Relaxed structures: Mo

Hydrostatic pressure was applied to Mo. The atoms and the lattice relaxed at each pressure.

Mo (Im-3m), at 1.5 GPa, relaxed in PBE (VASP):
{"group": "Im-3m", "cell": {"a": 3.157}, "sites": [["Mo", "2a", 0, 0, 0]]}

Mo (Im-3m), at 1.5 GPa, relaxed in LAK (VASP):
{"group": "Im-3m", "cell": {"a": 3.192}, "sites": [["Mo", "2a", 0, 0, 0]]}

Mo (Im-3m), at 3 GPa, relaxed in PBE (VASP):
{"group": "Im-3m", "cell": {"a": 3.151}, "sites": [["Mo", "2a", 0, 0, 0]]}

Mo (Im-3m), at 3 GPa, relaxed in LAK (VASP):
{"group": "Im-3m", "cell": {"a": 3.186}, "sites": [["Mo", "2a", 0, 0, 0]]}

Mo (Im-3m), at 6 GPa, relaxed in PBE (VASP):
{"group": "Im-3m", "cell": {"a": 3.14}, "sites": [["Mo", "2a", 0, 0, 0]]}

Mo (Im-3m), at 6 GPa, relaxed in LAK (VASP):
{"group": "Im-3m", "cell": {"a": 3.174}, "sites": [["Mo", "2a", 0, 0, 0]]}
